Computed properties of In2Ga2STe3 (Pm)

In2Ga2STe3 was derived from In2Ga2SSe3 (Pm; itself made from InSe by substitution) by replacing Se by Te.

How was it computed?
Structure relaxed by r2SCAN+D3(BJ) in our DFT code. Relaxed separately: the hybrid HSE06+D3(BJ) (our DFT code).

Computing times, on virtual CPUs of a shared AMD EPYC server
Method | k-points | One run
r2SCAN+D3(BJ) (our DFT code) | 4×7×3 | 1.9 min on 1 CPU
r2SCAN+rVV10 (VASP) | 4×7×3 | not given
MGGAC (VASP) | 4×7×3 | not given
HISS (our DFT code) | 2×4×2 | 63 s on 1 CPU
HSE06+D3(BJ) (our DFT code) | 3×4×2 | 81 s on 1 CPU
One run is the wall time to compute the 8-atom cell from scratch, at fixed geometry with those k-points, plus any analysis of its bands, orbitals and charges, which differs between methods. Semilocal runs correct the energies, forces and stresses of HSE06+D3(BJ) (our DFT code) for a coarse k-mesh, and a single run's time leaves them out.

Spin-orbit coupling is left out of the properties listed below, though the crystal holds Te. The formation energy's elemental references include the S8 molecule. HSE06+D3(BJ) (our DFT code): In tests on layered crystals, this functional made a layer's own lattice about 1% too small, and put the layers about 3% too close. The HSE06+D3(BJ) k-mesh is coarse, which can put its gap about 0.05 eV off.

Where are the atoms?
The crystal is monoclinic (Pm). Its primitive cell in JSON:
{"lattice_angstrom": [[7.0629, 0.0, 0.0225], [0.0, 4.0566, 0.0], [-2.2943, 0.0, 8.6328]], "species": ["S", "Ga", "Ga", "Te", "Te", "Te", "In", "In"], "fractional": [[0.1263, 0.5, 0.8939], [0.0132, 0.0, 0.996], [0.6004, 0.5, 0.3293], [0.6311, 0.0, 0.8576], [0.8173, 0.0, 0.4658], [0.3251, 0.5, 0.4792], [0.1063, 0.0, 0.2975], [0.4958, 0.5, 0.0269]]}

What does the calculation predict?
Band gap (eV): r2SCAN+D3(BJ) gives 0.69, HSE06+D3(BJ) gives 0.84
Formation energy (eV/atom): r2SCAN+D3(BJ) gives −0.470, HSE06+D3(BJ) gives −0.427
Volume per atom (Å³): r2SCAN+D3(BJ) gives 30.94, HSE06+D3(BJ) gives 29.10
Bulk modulus (GPa): HSE06+D3(BJ) gives 29

In r2SCAN+D3(BJ) the gap is nearly direct; the valence edge is mainly Te p and S p. rVV10 in our DFT code disagrees on the band gap, giving 0.22 eV. LDA+SOC in the program GPAW disagrees on the band gap, giving 0.24 eV.

What is known of its stability?
At 0 K, r2SCAN+D3(BJ) finds no imaginary vibration at the zone centre.